Relaxed structures: BaZrAs2O8

In BaZrAs2O8, one Ba atom in 4 was replaced by Sr or Y. All runs used one cell of 48 atoms, in which the atoms and the lattice relaxed.

BaZrAs2O8 (C2/m), relaxed in r2SCAN:
{"group": "C2/m", "cell": {"a": 8.631, "b": 5.59, "c": 7.992, "beta": 93.53}, "sites": [["As", "4i", 0.1311, 0.5, 0.2818], ["Ba", "2a", 0, 0, 0], ["O", "4i", 0.1933, 0.5, 0.0897], ["O", "4i", 0.2331, 0, 0.5585], ["O", "8j", 0.0198, 0.2527, 0.3066], ["Zr", "2c", 0, 0, 0.5]]}

BaZrAs2O8 (C2/m), relaxed in HISS:
{"group": "C2/m", "cell": {"a": 8.724, "b": 5.558, "c": 7.975, "beta": 92.64}, "sites": [["As", "4i", 0.1366, 0.5, 0.2812], ["Ba", "2a", 0, 0, 0], ["O", "4i", 0.1963, 0.5, 0.0894], ["O", "4i", 0.2264, 0, 0.5671], ["O", "8j", 0.0287, 0.2536, 0.3093], ["Zr", "2c", 0, 0, 0.5]]}

Sr substituting for Ba in BaZrAs2O8 (C2/m), 1 in 4, relaxed in r2SCAN:
{"group": "C2/m", "cell": {"a": 15.798, "b": 11.178, "c": 11.351, "beta": 130.92}, "sites": [["As", "4i", 0.17, 0, 0.6224], ["As", "4i", 0.1826, 0.5, 0.6446], ["As", "8j", 0.0745, 0.2552, 0.8702], ["Ba", "2b", 0, 0.5, 0], ["Ba", "4f", 0.25, 0.25, 0.5], ["O", "4i", 0.1533, 0, 0.7541], ["O", "4i", 0.168, 0.5, 0.7781], ["O", "4i", 0.1869, 0, 0.2873], ["O", "4i", 0.2011, 0.5, 0.3129], ["O", "8j", 0.0535, 0.2726, 0.1929], ["O", "8j", 0.0867, 0.2544, 0.7339], ["O", "8j", 0.1026, 0.1243, 0.5115], ["O", "8j", 0.1135, 0.3772, 0.5307], ["O", "8j", 0.1282, 0.123, 0.9685], ["O", "8j", 0.1559, 0.3702, 0.9933], ["Sr", "2a", 0, 0, 0], ["Zr", "4h", 0, 0.2528, 0.5], ["Zr", "4i", 0.2392, 0, 0.9865]]}

Sr substituting for Ba in BaZrAs2O8 (C2/m), 1 in 4, relaxed in PBEsol:
{"group": "C2/m", "cell": {"a": 15.683, "b": 11.171, "c": 11.356, "beta": 130.87}, "sites": [["As", "4i", 0.1715, 0, 0.6238], ["As", "4i", 0.1843, 0.5, 0.6463], ["As", "8j", 0.073, 0.2555, 0.8687], ["Ba", "2b", 0, 0.5, 0], ["Ba", "4f", 0.25, 0.25, 0.5], ["O", "4i", 0.153, 0, 0.7548], ["O", "4i", 0.1685, 0.5, 0.7796], ["O", "4i", 0.1835, 0, 0.2847], ["O", "4i", 0.1978, 0.5, 0.3101], ["O", "8j", 0.0567, 0.2739, 0.1955], ["O", "8j", 0.0864, 0.2547, 0.7326], ["O", "8j", 0.1034, 0.1252, 0.5118], ["O", "8j", 0.1146, 0.3765, 0.5315], ["O", "8j", 0.1268, 0.1223, 0.9675], ["O", "8j", 0.1554, 0.3709, 0.9932], ["Sr", "2a", 0, 0, 0], ["Zr", "4h", 0, 0.2528, 0.5], ["Zr", "4i", 0.2389, 0, 0.9861]]}

Sr substituting for Ba in BaZrAs2O8 (C2/m), 1 in 4, relaxed in HISS:
{"group": "C2/m", "cell": {"a": 15.773, "b": 11.117, "c": 11.487, "beta": 131.05}, "sites": [["As", "4i", 0.1733, 0, 0.6293], ["As", "4i", 0.1845, 0.5, 0.6483], ["As", "8j", 0.0718, 0.2547, 0.8652], ["Ba", "2b", 0, 0.5, 0], ["Ba", "4f", 0.25, 0.25, 0.5], ["O", "4i", 0.1609, 0, 0.7621], ["O", "4i", 0.1729, 0.5, 0.7816], ["O", "4i", 0.1858, 0, 0.2838], ["O", "4i", 0.1991, 0.5, 0.3084], ["O", "8j", 0.055, 0.2703, 0.1957], ["O", "8j", 0.0795, 0.2538, 0.7277], ["O", "8j", 0.106, 0.1238, 0.5214], ["O", "8j", 0.116, 0.3776, 0.5376], ["O", "8j", 0.127, 0.1239, 0.9626], ["O", "8j", 0.1519, 0.37, 0.9837], ["Sr", "2a", 0, 0, 0], ["Zr", "4h", 0, 0.2528, 0.5], ["Zr", "4i", 0.2403, 0, 0.9887]]}

Y substituting for Ba in BaZrAs2O8 (C2/m), 1 in 4, spin-polarized, relaxed in r2SCAN:
{"group": "C2/m", "cell": {"a": 15.342, "b": 11.261, "c": 11.285, "beta": 130.67}, "sites": [["As", "4i", 0.1675, 0, 0.617], ["As", "4i", 0.19, 0.5, 0.66], ["As", "8j", 0.0718, 0.257, 0.8715], ["Ba", "2b", 0, 0.5, 0], ["Ba", "4f", 0.25, 0.25, 0.5], ["O", "4i", 0.1449, 0, 0.7448], ["O", "4i", 0.1663, 0.5, 0.7855], ["O", "4i", 0.169, 0, 0.2521], ["O", "4i", 0.1997, 0.5, 0.3166], ["O", "8j", 0.0586, 0.2829, 0.1917], ["O", "8j", 0.087, 0.2545, 0.7366], ["O", "8j", 0.1011, 0.125, 0.507], ["O", "8j", 0.1124, 0.1184, 0.9614], ["O", "8j", 0.1239, 0.3779, 0.5441], ["O", "8j", 0.1625, 0.3658, 0.002], ["Y", "2a", 0, 0, 0], ["Zr", "4h", 0, 0.2546, 0.5], ["Zr", "4i", 0.2328, 0, 0.9769]]}

Y substituting for Ba in BaZrAs2O8 (C2/m), 1 in 4, spin-polarized, relaxed in PBEsol:
{"group": "C2/m", "cell": {"a": 15.238, "b": 11.26, "c": 11.285, "beta": 130.62}, "sites": [["As", "4i", 0.1691, 0, 0.6195], ["As", "4i", 0.1907, 0.5, 0.6606], ["As", "8j", 0.0706, 0.2572, 0.8705], ["Ba", "2b", 0, 0.5, 0], ["Ba", "4f", 0.25, 0.25, 0.5], ["O", "4i", 0.1446, 0, 0.7463], ["O", "4i", 0.1655, 0.5, 0.7857], ["O", "4i", 0.1665, 0, 0.2505], ["O", "4i", 0.1962, 0.5, 0.3125], ["O", "8j", 0.0616, 0.2836, 0.1939], ["O", "8j", 0.0864, 0.2547, 0.7349], ["O", "8j", 0.1023, 0.1259, 0.5082], ["O", "8j", 0.112, 0.1176, 0.9617], ["O", "8j", 0.1243, 0.3769, 0.5437], ["O", "8j", 0.1621, 0.3671, 0.0017], ["Y", "2a", 0, 0, 0], ["Zr", "4h", 0, 0.2546, 0.5], ["Zr", "4i", 0.2328, 0, 0.9776]]}

Y substituting for Ba in BaZrAs2O8 (C2/m), 1 in 4, spin-polarized, relaxed in HISS (doubtful):
{"group": "C2/m", "cell": {"a": 15.284, "b": 11.2, "c": 11.373, "beta": 130.65}, "sites": [["As", "4i", 0.1711, 0, 0.6244], ["As", "4i", 0.1911, 0.5, 0.6627], ["As", "8j", 0.0688, 0.2561, 0.8679], ["Ba", "2b", 0, 0.5, 0], ["Ba", "4f", 0.25, 0.25, 0.5], ["O", "4i", 0.1519, 0, 0.7526], ["O", "4i", 0.1681, 0.5, 0.786], ["O", "4i", 0.1688, 0, 0.2481], ["O", "4i", 0.1974, 0.5, 0.3114], ["O", "8j", 0.0609, 0.2785, 0.1937], ["O", "8j", 0.079, 0.2536, 0.7308], ["O", "8j", 0.1051, 0.1242, 0.5169], ["O", "8j", 0.112, 0.1196, 0.958], ["O", "8j", 0.1265, 0.3784, 0.55], ["O", "8j", 0.1571, 0.3657, 0.9925], ["Y", "2a", 0, 0, 0], ["Zr", "4h", 0, 0.2542, 0.5], ["Zr", "4i", 0.2343, 0, 0.9803]]}
